Relaxed structures: YCu4Al8

Biaxial strain was applied to YCu4Al8 in the (100) plane. Positive strain is tensile. Indices refer to the conventional cell of the ordered crystal (I4/mmm). The atoms and the rest of the lattice relaxed, so that the only stress is the imposed one.

YCu4Al8 (I4/mmm), -1% biaxial strain in the (100) plane, relaxed in PBE (Quantum ESPRESSO) (doubtful):
{"group": "Immm", "cell": {"a": 5.092, "b": 8.725, "c": 8.862}, "sites": [["Al", "4g", 0, 0.3483, 0], ["Al", "4h", 0, 0.2817, 0.5], ["Al", "4i", 0, 0, 0.3485], ["Al", "4j", 0, 0.5, 0.2811], ["Cu", "8k", 0.25, 0.25, 0.25], ["Y", "2a", 0, 0, 0]]}

YCu4Al8 (I4/mmm), +1% biaxial strain in the (100) plane, relaxed in PBE (Quantum ESPRESSO) (doubtful):
{"group": "Immm", "cell": {"a": 5.195, "b": 8.745, "c": 8.902}, "sites": [["Al", "4g", 0, 0.3477, 0], ["Al", "4h", 0, 0.2814, 0.5], ["Al", "4i", 0, 0, 0.348], ["Al", "4j", 0, 0.5, 0.2807], ["Cu", "8k", 0.25, 0.25, 0.25], ["Y", "2a", 0, 0, 0]]}

YCu4Al8 (I4/mmm), +2% biaxial strain in the (100) plane, relaxed in PBE (Quantum ESPRESSO) (doubtful):
{"group": "Immm", "cell": {"a": 5.246, "b": 8.691, "c": 8.99}, "sites": [["Al", "4g", 0, 0.3474, 0], ["Al", "4h", 0, 0.2816, 0.5], ["Al", "4i", 0, 0, 0.3478], ["Al", "4j", 0, 0.5, 0.2801], ["Cu", "8k", 0.25, 0.25, 0.25], ["Y", "2a", 0, 0, 0]]}

YCu4Al8 (I4/mmm), +2% biaxial strain in the (100) plane, other dimensions held, relaxed in PBE (Quantum ESPRESSO) (doubtful):
{"group": "Immm", "cell": {"a": 5.246, "b": 8.814, "c": 8.99}, "sites": [["Al", "4g", 0, 0.3477, 0], ["Al", "4h", 0, 0.2811, 0.5], ["Al", "4i", 0, 0, 0.3479], ["Al", "4j", 0, 0.5, 0.2804], ["Cu", "8k", 0.25, 0.25, 0.25], ["Y", "2a", 0, 0, 0]]}
